Relaxed structures: Pd2InAl

In Pd2InAl, every Al atom was replaced by Ti, Ga or Hf. Each began in the structure of Pd2InAl, and the atoms and the lattice relaxed within its symmetry.

Pd2InAl (P4/mmm), relaxed in r2SCAN-L (VASP):
{"group": "P4/mmm", "cell": {"a": 3.081, "c": 6.792}, "sites": [["Al", "1d", 0.5, 0.5, 0.5], ["In", "1c", 0.5, 0.5, 0], ["Pd", "2g", 0, 0, 0.2843]]}

Pd2InAl (P4/mmm), relaxed in HSE06 (our DFT code):
{"group": "P4/mmm", "cell": {"a": 3.074, "c": 6.711}, "sites": [["Al", "1d", 0.5, 0.5, 0.5], ["In", "1c", 0.5, 0.5, 0], ["Pd", "2g", 0, 0, 0.2829]]}

Pd2InAl (P4/mmm), relaxed in HISS (our DFT code):
{"group": "P4/mmm", "cell": {"a": 3.07, "c": 6.671}, "sites": [["Al", "1d", 0.5, 0.5, 0.5], ["In", "1c", 0.5, 0.5, 0], ["Pd", "2g", 0, 0, 0.2816]]}

Pd2InAl (P4/mmm), relaxed in optB88-vdW (SIESTA):
{"group": "P4/mmm", "cell": {"a": 3.111, "c": 6.872}, "sites": [["Al", "1d", 0.5, 0.5, 0.5], ["In", "1c", 0.5, 0.5, 0], ["Pd", "2g", 0, 0, 0.2853]]}

Pd2InTi (P4/mmm), relaxed in LDA (GPAW):
{"group": "P4/mmm", "cell": {"a": 3.208, "c": 6.167}, "sites": [["In", "1c", 0.5, 0.5, 0], ["Pd", "2g", 0, 0, 0.2778], ["Ti", "1d", 0.5, 0.5, 0.5]]}

Pd2InTi (P4/mmm), relaxed in r2SCAN-L (VASP):
{"group": "P4/mmm", "cell": {"a": 3.269, "c": 6.36}, "sites": [["In", "1c", 0.5, 0.5, 0], ["Pd", "2g", 0, 0, 0.2796], ["Ti", "1d", 0.5, 0.5, 0.5]]}

Pd2InTi (P4/mmm), relaxed in TPSS (VASP):
{"group": "P4/mmm", "cell": {"a": 3.252, "c": 6.312}, "sites": [["In", "1c", 0.5, 0.5, 0], ["Pd", "2g", 0, 0, 0.2783], ["Ti", "1d", 0.5, 0.5, 0.5]]}

Pd2InTi (P4/mmm), relaxed in HISS (our DFT code):
{"group": "P4/mmm", "cell": {"a": 3.222, "c": 6.368}, "sites": [["In", "1c", 0.5, 0.5, 0], ["Pd", "2g", 0, 0, 0.2806], ["Ti", "1d", 0.5, 0.5, 0.5]]}

Pd2InGa (P4/mmm), relaxed in LDA (GPAW):
{"group": "P4/mmm", "cell": {"a": 3.042, "c": 6.609}, "sites": [["Ga", "1d", 0.5, 0.5, 0.5], ["In", "1c", 0.5, 0.5, 0], ["Pd", "2g", 0, 0, 0.2799]]}

Pd2InGa (P4/mmm), relaxed in r2SCAN-L (VASP):
{"group": "P4/mmm", "cell": {"a": 3.11, "c": 6.783}, "sites": [["Ga", "1d", 0.5, 0.5, 0.5], ["In", "1c", 0.5, 0.5, 0], ["Pd", "2g", 0, 0, 0.281]]}

Pd2InGa (P4/mmm), relaxed in TPSS (VASP):
{"group": "P4/mmm", "cell": {"a": 3.097, "c": 6.703}, "sites": [["Ga", "1d", 0.5, 0.5, 0.5], ["In", "1c", 0.5, 0.5, 0], ["Pd", "2g", 0, 0, 0.2794]]}

Pd2InGa (P4/mmm), relaxed in HSE06 (our DFT code):
{"group": "P4/mmm", "cell": {"a": 3.105, "c": 6.645}, "sites": [["Ga", "1d", 0.5, 0.5, 0.5], ["In", "1c", 0.5, 0.5, 0], ["Pd", "2g", 0, 0, 0.2794]]}

Pd2InGa (P4/mmm), relaxed in HISS (our DFT code):
{"group": "P4/mmm", "cell": {"a": 3.095, "c": 6.61}, "sites": [["Ga", "1d", 0.5, 0.5, 0.5], ["In", "1c", 0.5, 0.5, 0], ["Pd", "2g", 0, 0, 0.2785]]}

Pd2InGa (P4/mmm), relaxed in optB88-vdW (SIESTA):
{"group": "P4/mmm", "cell": {"a": 3.155, "c": 6.815}, "sites": [["Ga", "1d", 0.5, 0.5, 0.5], ["In", "1c", 0.5, 0.5, 0], ["Pd", "2g", 0, 0, 0.2793]]}

Pd2InHf (P4/mmm), relaxed in LDA (GPAW):
{"group": "P4/mmm", "cell": {"a": 3.325, "c": 6.218}, "sites": [["Hf", "1d", 0.5, 0.5, 0.5], ["In", "1c", 0.5, 0.5, 0], ["Pd", "2g", 0, 0, 0.2694]]}

Pd2InHf (P4/mmm), relaxed in r2SCAN-L (VASP):
{"group": "P4/mmm", "cell": {"a": 3.383, "c": 6.418}, "sites": [["Hf", "1d", 0.5, 0.5, 0.5], ["In", "1c", 0.5, 0.5, 0], ["Pd", "2g", 0, 0, 0.273]]}

Pd2InHf (P4/mmm), relaxed in TPSS (VASP):
{"group": "P4/mmm", "cell": {"a": 3.365, "c": 6.368}, "sites": [["Hf", "1d", 0.5, 0.5, 0.5], ["In", "1c", 0.5, 0.5, 0], ["Pd", "2g", 0, 0, 0.2705]]}

Pd2InHf (P4/mmm), relaxed in HISS (our DFT code):
{"group": "P4/mmm", "cell": {"a": 3.353, "c": 6.424}, "sites": [["Hf", "1d", 0.5, 0.5, 0.5], ["In", "1c", 0.5, 0.5, 0], ["Pd", "2g", 0, 0, 0.2718]]}

Pd2InHf (P4/mmm), held on the lattice of Pd2InAl, relaxed in r2SCAN (our DFT code):
{"group": "P4/mmm", "cell": {"a": 3.07, "c": 6.722}, "sites": [["Hf", "1d", 0.5, 0.5, 0.5], ["In", "1c", 0.5, 0.5, 0], ["Pd", "2g", 0, 0, 0.2485]]}

Pd2InHf (P4/mmm), held on the lattice of Pd2InAl, relaxed in PBEsol (our DFT code):
{"group": "P4/mmm", "cell": {"a": 3.055, "c": 6.69}, "sites": [["Hf", "1d", 0.5, 0.5, 0.5], ["In", "1c", 0.5, 0.5, 0], ["Pd", "2g", 0, 0, 0.2474]]}

Pd2InHf (P4/mmm), held on the lattice of Pd2InAl, relaxed in LDA (GPAW):
{"group": "P4/mmm", "cell": {"a": 3.027, "c": 6.628}, "sites": [["Hf", "1d", 0.5, 0.5, 0.5], ["In", "1c", 0.5, 0.5, 0], ["Pd", "2g", 0, 0, 0.2462]]}

Pd2InHf (P4/mmm), held on the lattice of Pd2InAl, relaxed in r2SCAN-L (VASP):
{"group": "P4/mmm", "cell": {"a": 3.081, "c": 6.792}, "sites": [["Hf", "1d", 0.5, 0.5, 0.5], ["In", "1c", 0.5, 0.5, 0], ["Pd", "2g", 0, 0, 0.2509]]}

Pd2InHf (P4/mmm), held on the lattice of Pd2InAl, relaxed in TPSS (VASP):
{"group": "P4/mmm", "cell": {"a": 3.076, "c": 6.724}, "sites": [["Hf", "1d", 0.5, 0.5, 0.5], ["In", "1c", 0.5, 0.5, 0], ["Pd", "2g", 0, 0, 0.2491]]}

Pd2InHf (P4/mmm), held on the lattice of Pd2InAl, relaxed in HSE06 (our DFT code):
{"group": "P4/mmm", "cell": {"a": 3.074, "c": 6.711}, "sites": [["Hf", "1d", 0.5, 0.5, 0.5], ["In", "1c", 0.5, 0.5, 0], ["Pd", "2g", 0, 0, 0.2504]]}

Pd2InHf (P4/mmm), held on the lattice of Pd2InAl, relaxed in HISS (our DFT code):
{"group": "P4/mmm", "cell": {"a": 3.07, "c": 6.671}, "sites": [["Hf", "1d", 0.5, 0.5, 0.5], ["In", "1c", 0.5, 0.5, 0], ["Pd", "2g", 0, 0, 0.2503]]}
